Computed properties of Mg2ZnHgSeTe3 (Aem2)

This crystal was derived from Cd2Hg2SeTe3 (Pmm2; itself made from HgTe by substitution) by replacing Cd by Mg, then replacing 50% of the Hg by Zn in an ordered pattern.

VASP relaxed the cell in PBE, with PBE PAW potentials (Mg, Zn, Se, Te, Hg), a 450 eV cutoff, Gaussian smearing of 0.02 eV. That geometry also served for the hybrid HSE06+D3(BJ) (VASP). A copy was also relaxed with the machine-learned potential MACE-MPA-0.

Computing times, on virtual CPUs of a shared server
Method | k-points | One run
PBE (VASP) | 3×3×3 | 4.3 min on 2 CPUs
mBJ (VASP) | 3×3×3 | 3.3 min on 4 CPUs
HSE06+D3(BJ) (VASP) | 2×2×2 | 5.9 min on 12 CPUs
MACE-MPA-0 | n/a | under 1 s on 1 CPU
One run is the wall time to compute the 16-atom cell from scratch, at fixed geometry with those k-points, plus any analysis of its bands, orbitals and charges, which differs between methods.

Spin-orbit coupling is left out of the properties listed below, though the crystal holds Hg and Te.

data_Mg2ZnHgSeTe3
_symmetry_space_group_name_H-M 'Aem2'
_symmetry_Int_Tables_number 39
_cell_length_a 9
_cell_length_b 9.007
_cell_length_c 12.582
_cell_angle_alpha 90
_cell_angle_beta 90
_cell_angle_gamma 90
loop_
_atom_site_label
_atom_site_fract_x
_atom_site_fract_y
_atom_site_fract_z
Se1 0.0098 0.25 0.1244
Mg1 0 0 0.0168
Mg2 0.5 0 0.494
Te1 0.24 0.0161 0.3734
Te2 0.4841 0.25 0.125
Zn1 0.2331 0.25 0.2418
Hg1 0.2469 0.25 0.7513

At 0 K, MACE-MPA-0 finds no imaginary vibration in a supercell of 64 atoms. Its PBE energy of mixing from Mg2Hg2SeTe3 and Mg2Zn2SeTe3 in the Pmm2 structure is −3 meV/atom.

Property | PBE | HSE06+D3(BJ) | MACE-MPA-0
Band gap (eV) | 0.85 | 1.63 | n/a
Formation energy (eV/atom) | −0.639 | n/a | −0.658
Volume per atom (Å³) | 31.87 | n/a | 32.22
Bulk modulus (GPa) | n/a | n/a | 38

In PBE the gap is direct in this ordered cell; the valence edge is mainly Te p.